Relaxed structures: CdO

In CdO, every Cd atom was replaced by Ca, Mn, Cu or Hg. Each began in the structure of CdO, and the atoms and the lattice relaxed within its symmetry.

CdO (P63mc), relaxed in r2SCAN (VASP):
{"group": "P6_3mc", "cell": {"a": 3.623, "c": 11.624}, "sites": [["Cd", "2a", 0, 0, 0.4997], ["Cd", "2b", "1/3", "2/3", 0.2499], ["O", "2a", 0, 0, 0.1904], ["O", "2b", "1/3", "2/3", 0.44]]}

CdO (P63mc), relaxed in SCAN (VASP):
{"group": "P6_3mc", "cell": {"a": 3.624, "c": 11.553}, "sites": [["Cd", "2a", 0, 0, 0.4987], ["Cd", "2b", "1/3", "2/3", 0.2496], ["O", "2a", 0, 0, 0.1911], ["O", "2b", "1/3", "2/3", 0.4406]]}

CdO (P63mc), relaxed in vdW-DF2 (SIESTA):
{"group": "P6_3mc", "cell": {"a": 3.701, "c": 11.912}, "sites": [["Cd", "2a", 0, 0, 0.4998], ["Cd", "2b", "1/3", "2/3", 0.2504], ["O", "2a", 0, 0, 0.19], ["O", "2b", "1/3", "2/3", 0.4398]]}

CaO (P63mc), relaxed in r2SCAN (VASP):
{"group": "P6_3mc", "cell": {"a": 3.747, "c": 11.731}, "sites": [["Ca", "2a", 0, 0, 0.4976], ["Ca", "2b", "1/3", "2/3", 0.2491], ["O", "2a", 0, 0, 0.1922], ["O", "2b", "1/3", "2/3", 0.441]]}

CaO (P63mc), relaxed in PBEsol (VASP):
{"group": "P6_3mc", "cell": {"a": 3.714, "c": 11.66}, "sites": [["Ca", "2a", 0, 0, 0.4979], ["Ca", "2b", "1/3", "2/3", 0.2493], ["O", "2a", 0, 0, 0.192], ["O", "2b", "1/3", "2/3", 0.4408]]}

MnO (P63mc), spin-polarized, relaxed in r2SCAN (VASP):
{"group": "P6_3mc", "cell": {"a": 3.402, "c": 10.856}, "sites": [["Mn", "2a", 0, 0, 0.4991], ["Mn", "2b", "1/3", "2/3", 0.2496], ["O", "2a", 0, 0, 0.1911], ["O", "2b", "1/3", "2/3", 0.4402]]}

MnO (P63mc), spin-polarized, relaxed in PBEsol (VASP):
{"group": "P6_3mc", "cell": {"a": 3.374, "c": 10.794}, "sites": [["Mn", "2a", 0, 0, 0.4993], ["Mn", "2b", "1/3", "2/3", 0.2496], ["O", "2a", 0, 0, 0.1911], ["O", "2b", "1/3", "2/3", 0.44]]}

CuO (P63mc), relaxed in r2SCAN (VASP):
{"group": "P6_3mc", "cell": {"a": 3.13, "c": 10.522}, "sites": [["Cu", "2a", 0, 0, 0.0041], ["Cu", "2b", "1/3", "2/3", 0.2531], ["O", "2a", 0, 0, 0.1868], ["O", "2b", "1/3", "2/3", 0.4359]]}

CuO (P63mc), relaxed in PBEsol (VASP):
{"group": "P6_3mc", "cell": {"a": 3.118, "c": 10.509}, "sites": [["Cu", "2a", 0, 0, 0.0044], ["Cu", "2b", "1/3", "2/3", 0.2533], ["O", "2a", 0, 0, 0.1866], ["O", "2b", "1/3", "2/3", 0.4357]]}

HgO (P63mc), relaxed in r2SCAN (VASP) (doubtful: two programs disagree under PBEsol):
{"group": "P6_3mc", "cell": {"a": 3.799, "c": 11.273}, "sites": [["Hg", "2a", 0, 0, 0.4883], ["Hg", "2b", "1/3", "2/3", 0.2377], ["O", "2a", 0, 0, 0.2037], ["O", "2b", "1/3", "2/3", 0.4503]]}

HgO (P63mc), relaxed in PBEsol (VASP) (doubtful: two programs disagree under PBEsol):
{"group": "P6_3mc", "cell": {"a": 3.765, "c": 11.396}, "sites": [["Hg", "2a", 0, 0, 0.4917], ["Hg", "2b", "1/3", "2/3", 0.2412], ["O", "2a", 0, 0, 0.1998], ["O", "2b", "1/3", "2/3", 0.4473]]}

HgO (P63mc), relaxed in SCAN (VASP):
{"group": "P6_3mc", "cell": {"a": 3.782, "c": 11.277}, "sites": [["Hg", "2a", 0, 0, 0.4885], ["Hg", "2b", "1/3", "2/3", 0.2378], ["O", "2a", 0, 0, 0.2037], ["O", "2b", "1/3", "2/3", 0.45]]}

MnO (P63mc), held on the lattice of CdO, spin-polarized, relaxed in r2SCAN (VASP):
{"group": "P6_3mc", "cell": {"a": 3.623, "c": 11.624}, "sites": [["Mn", "2a", 0, 0, 0.4999], ["Mn", "2b", "1/3", "2/3", 0.2508], ["O", "2a", 0, 0, 0.1902], ["O", "2b", "1/3", "2/3", 0.4391]]}

MnO (P63mc), held on the lattice of CdO, spin-polarized, relaxed in PBEsol (VASP):
{"group": "P6_3mc", "cell": {"a": 3.606, "c": 11.59}, "sites": [["Mn", "2a", 0, 0, 0.4999], ["Mn", "2b", "1/3", "2/3", 0.2508], ["O", "2a", 0, 0, 0.1903], ["O", "2b", "1/3", "2/3", 0.439]]}
